Relaxed structures: TaNbMo2O11

Sheets with different numbers of (0001) layers were taken from layered TaNbMo2O11, stacked as in the bulk. Each sheet stands free in vacuum, and its atoms and in-plane lattice relaxed.

A sheet of TaNbMo2O11 (R3m), 1 layer, relaxed in PBE+D3(BJ) (VASP):
15
Lattice="5.6901 0 0 -2.8451 4.9278 0 0 0 22.2246" pbc="T T F"
O 0 0 6.52
Mo 0 0 8.213
O 0 1.699 8.815
O -1.373 4.078 8.815
O 1.373 4.078 8.815
Ta 0 3.285 10.114
O 2.845 0.004 11.112
O 1.426 2.462 11.112
O 4.264 2.462 11.112
Nb 2.845 1.643 12.108
O 1.471 0.849 13.404
O 4.219 0.849 13.404
O 2.845 3.229 13.404
Mo 0 0 14.009
O 0 0 15.703

A sheet of TaNbMo2O11 (R3m), 2 layers, relaxed in PBE+D3(BJ) (VASP):
30
Lattice="5.6799 0 0 -2.8399 4.9189 0 0 0 30.6411" pbc="T T F"
O 0 0 6.493
Mo 0 0 8.187
O 0 1.698 8.791
O -1.37 4.07 8.791
O 1.37 4.07 8.791
Ta 0 3.279 10.094
O 2.84 0.007 11.09
O 1.426 2.456 11.09
O 4.254 2.456 11.09
Nb 2.84 1.64 12.089
O 1.462 0.844 13.38
O 4.218 0.844 13.38
O 2.84 3.231 13.38
Mo 0 0 13.991
O 0 3.279 14.935
O 0 0 15.704
Mo 0 3.279 16.647
O 2.84 0.049 17.255
O 1.462 2.435 17.255
O 4.218 2.435 17.255
Ta 2.84 1.64 18.55
O 1.418 0.819 19.551
O 4.262 0.819 19.551
O 2.84 3.281 19.551
Nb 0 0 20.546
O 0 1.583 21.845
O -1.469 4.128 21.845
O 1.469 4.128 21.845
Mo 0 3.279 22.452
O 0 3.279 24.147
